Relaxed structures: KLiTe2

Hydrostatic pressure was applied to KLiTe2. The atoms and the lattice relaxed at each pressure.

KLiTe2 (P63/mmc), at 0.5 GPa, relaxed in PBE (GPAW):
{"group": "P6_3/mmc", "cell": {"a": 4.9, "c": 13.363}, "sites": [["K", "2a", 0, 0, 0], ["Li", "2c", "1/3", "2/3", 0.25], ["Te", "4f", "1/3", "2/3", 0.6464]]}

KLiTe2 (P63/mmc), at 1 GPa, relaxed in PBE (GPAW):
{"group": "P6_3/mmc", "cell": {"a": 4.851, "c": 13.281}, "sites": [["K", "2a", 0, 0, 0], ["Li", "2c", "1/3", "2/3", 0.25], ["Te", "4f", "1/3", "2/3", 0.646]]}

KLiTe2 (P63/mmc), at 1.5 GPa, relaxed in PBE (GPAW):
{"group": "P6_3/mmc", "cell": {"a": 4.809, "c": 13.2}, "sites": [["K", "2a", 0, 0, 0], ["Li", "2c", "1/3", "2/3", 0.25], ["Te", "4f", "1/3", "2/3", 0.6456]]}

KLiTe2 (P63/mmc), at 2 GPa, relaxed in PBE (GPAW):
{"group": "P6_3/mmc", "cell": {"a": 4.771, "c": 13.127}, "sites": [["K", "2a", 0, 0, 0], ["Li", "2c", "1/3", "2/3", 0.25], ["Te", "4f", "1/3", "2/3", 0.6452]]}
